Relaxed structures: HfZrSnO6

In HfZrSnO6, every O atom was replaced by S or Se. Each began in the structure of HfZrSnO6, and the atoms and the lattice relaxed within its symmetry.

HfZrSnS6 (P3m1), unstable to distortion according to a learned potential, relaxed in r2SCAN (VASP):
{"group": "P3m1", "cell": {"a": 4.401, "c": 11.517}, "sites": [["Hf", "1a", 0, 0, 0.9952], ["S", "1a", 0, 0, 0.219], ["S", "1a", 0, 0, 0.7605], ["S", "1b", "1/3", "2/3", 0.0349], ["S", "1b", "1/3", "2/3", 0.6241], ["S", "1c", "2/3", "1/3", 0.4436], ["S", "1c", "2/3", "1/3", 0.9173], ["Sn", "1b", "1/3", "2/3", 0.3333], ["Zr", "1c", "2/3", "1/3", 0.6722]]}

HfZrSnS6 (P3m1), unstable to distortion according to a learned potential, relaxed in PBEsol (VASP):
{"group": "P3m1", "cell": {"a": 4.402, "c": 11.201}, "sites": [["Hf", "1a", 0, 0, 0.9942], ["S", "1a", 0, 0, 0.2198], ["S", "1a", 0, 0, 0.7562], ["S", "1b", "1/3", "2/3", 0.0305], ["S", "1b", "1/3", "2/3", 0.6294], ["S", "1c", "2/3", "1/3", 0.444], ["S", "1c", "2/3", "1/3", 0.92], ["Sn", "1b", "1/3", "2/3", 0.3333], ["Zr", "1c", "2/3", "1/3", 0.6726]]}

HfZrSnSe6 (P3m1), unstable to distortion according to a learned potential, relaxed in r2SCAN (VASP):
{"group": "P3m1", "cell": {"a": 4.65, "c": 12.073}, "sites": [["Hf", "1a", 0, 0, 0.9971], ["Se", "1a", 0, 0, 0.2173], ["Se", "1a", 0, 0, 0.7594], ["Se", "1b", "1/3", "2/3", 0.033], ["Se", "1b", "1/3", "2/3", 0.629], ["Se", "1c", "2/3", "1/3", 0.4459], ["Se", "1c", "2/3", "1/3", 0.9168], ["Sn", "1b", "1/3", "2/3", 0.3325], ["Zr", "1c", "2/3", "1/3", 0.6691]]}
